Relaxed structures: BaRh2B2

One point defect at a time was put into BaRh2B2: Ba vacancy; B interstitial. The perfect cell has 25 atoms. Its lattice was held, and the atoms relaxed.

BaRh2B2 (I4/mmm), relaxed in r2SCAN:
{"group": "I4/mmm", "cell": {"a": 3.911, "c": 11.432}, "sites": [["B", "4e", 0, 0, 0.3172], ["Ba", "2a", 0, 0, 0], ["Rh", "4d", 0, 0.5, 0.25]]}

BaRh2B2 (I4/mmm), relaxed in PBEsol:
{"group": "I4/mmm", "cell": {"a": 3.884, "c": 11.248}, "sites": [["B", "4e", 0, 0, 0.3193], ["Ba", "2a", 0, 0, 0], ["Rh", "4d", 0, 0.5, 0.25]]}

A neutral Ba vacancy in BaRh2B2 (I4/mmm), 25-atom cell, relaxed in r2SCAN:
{"group": "I4/m", "cell": {"a": 8.746, "c": 11.432}, "sites": [["B", "4e", 0, 0, 0.325], ["B", "16i", 0.1006, 0.7007, 0.1894], ["Ba", "8h", 0.132, 0.6917, 0.5], ["Rh", "4d", 0, 0.5, 0.25], ["Rh", "16i", 0.0986, 0.1988, 0.2538]]}

A neutral Ba vacancy in BaRh2B2 (I4/mmm), 25-atom cell, relaxed in PBEsol:
{"group": "I4/m", "cell": {"a": 8.685, "c": 11.248}, "sites": [["B", "4e", 0, 0, 0.3269], ["B", "16i", 0.1008, 0.7007, 0.187], ["Ba", "8h", 0.1289, 0.6924, 0.5], ["Rh", "4d", 0, 0.5, 0.25], ["Rh", "16i", 0.0986, 0.1987, 0.2535]]}

A neutral B interstitial in BaRh2B2 (I4/mmm), 25-atom cell, relaxed in r2SCAN:
{"group": "I4/m", "cell": {"a": 8.746, "c": 11.432}, "sites": [["B", "2b", 0, 0, 0.5], ["B", "4e", 0, 0, 0.3567], ["B", "16i", 0.0993, 0.7049, 0.19], ["Ba", "2a", 0, 0, 0], ["Ba", "8h", 0.1102, 0.6864, 0.5], ["Rh", "4d", 0, 0.5, 0.25], ["Rh", "16i", 0.0994, 0.1996, 0.2582]]}

A neutral B interstitial in BaRh2B2 (I4/mmm), 25-atom cell, relaxed in PBEsol:
{"group": "I4/m", "cell": {"a": 8.685, "c": 11.248}, "sites": [["B", "2b", 0, 0, 0.5], ["B", "4e", 0, 0, 0.3541], ["B", "16i", 0.0992, 0.7043, 0.187], ["Ba", "2a", 0, 0, 0], ["Ba", "8h", 0.1101, 0.6872, 0.5], ["Rh", "4d", 0, 0.5, 0.25], ["Rh", "16i", 0.0994, 0.1993, 0.2574]]}
